Relaxed structures: Sc3Al2N5

In Sc3Al2N5, one Al atom in 8 was replaced by Zn, Ga or Sn. All runs used one cell of 40 atoms, in which the atoms and the lattice relaxed.

Zn substituting for Al in Sc3Al2N5 (R-3m), 1 in 8, relaxed in PBEsol (VASP):
{"group": "R3m", "cell": {"a": 6.151, "c": 37.089}, "sites": [["Al", "3a", 0, 0, 0.1015], ["Al", "9b", 0.1669, 0.3337, 0.2323], ["Al", "9b", 0.1672, 0.3343, 0.4344], ["N", "3a", 0, 0, 0.202], ["N", "3a", 0, 0, 0.4039], ["N", "3a", 0, 0, 0.5961], ["N", "3a", 0, 0, 0.7981], ["N", "3a", 0, 0, 0.9998], ["N", "9b", 0.0006, 0.5003, 0.4039], ["N", "9b", 0.0023, 0.5011, 0.7975], ["N", "9b", 0.0129, 0.5065, 0.2008], ["N", "9b", 0.1673, 0.3347, 0.3338], ["N", "9b", 0.173, 0.3461, 0.9305], ["Sc", "3a", 0, 0, 0.2987], ["Sc", "3a", 0, 0, 0.499], ["Sc", "3a", 0, 0, 0.7017], ["Sc", "9b", 0.0004, 0.5002, 0.702], ["Sc", "9b", 0.0019, 0.501, 0.5008], ["Sc", "9b", 0.1676, 0.3352, 0.6306], ["Zn", "3a", 0, 0, 0.899]]}

Ga substituting for Al in Sc3Al2N5 (R-3m), 1 in 8, relaxed in PBEsol (VASP):
{"group": "R3m", "cell": {"a": 6.136, "c": 37.171}, "sites": [["Al", "3a", 0, 0, 0.601], ["Al", "9b", 0.1667, 0.3335, 0.7324], ["Al", "9b", 0.1669, 0.3337, 0.9342], ["Ga", "3a", 0, 0, 0.3991], ["N", "3a", 0, 0, 0.0962], ["N", "3a", 0, 0, 0.2981], ["N", "3a", 0, 0, 0.4999], ["N", "3a", 0, 0, 0.7019], ["N", "3a", 0, 0, 0.9039], ["N", "9b", 0.0001, 0.5001, 0.904], ["N", "9b", 0.0009, 0.5004, 0.2978], ["N", "9b", 0.0064, 0.5032, 0.7016], ["N", "9b", 0.167, 0.334, 0.8335], ["N", "9b", 0.1698, 0.3396, 0.4298], ["Sc", "3a", 0, 0, 0.202], ["Sc", "3a", 0, 0, 0.7984], ["Sc", "3a", 0, 0, 0.9994], ["Sc", "9b", 0.0001, 0.5, 0.798], ["Sc", "9b", 0.0001, 0.5, 0.2021], ["Sc", "9b", 0.1667, 0.3334, 0.3334]]}

Sn substituting for Al in Sc3Al2N5 (R-3m), 1 in 8, relaxed in PBEsol (VASP):
{"group": "R3m", "cell": {"a": 6.15, "c": 37.463}, "sites": [["Al", "3a", 0, 0, 0.6001], ["Al", "9b", 0.1667, 0.3334, 0.7326], ["Al", "9b", 0.1668, 0.3336, 0.9336], ["N", "3a", 0, 0, 0.0959], ["N", "3a", 0, 0, 0.2981], ["N", "3a", 0, 0, 0.5001], ["N", "3a", 0, 0, 0.7015], ["N", "3a", 0, 0, 0.9045], ["N", "9b", 0.0006, 0.5003, 0.2978], ["N", "9b", 0.0105, 0.5052, 0.701], ["N", "9b", 0.1667, 0.3334, 0.2378], ["N", "9b", 0.1671, 0.3341, 0.8338], ["N", "9b", 0.1724, 0.3448, 0.4298], ["Sc", "3a", 0, 0, 0.2023], ["Sc", "3a", 0, 0, 0.7998], ["Sc", "3a", 0, 0, 0.9984], ["Sc", "9b", 0.0002, 0.5001, 0.2021], ["Sc", "9b", 0.0033, 0.5017, 0.7997], ["Sc", "9b", 0.1684, 0.3368, 0.3318], ["Sn", "3a", 0, 0, 0.3992]]}
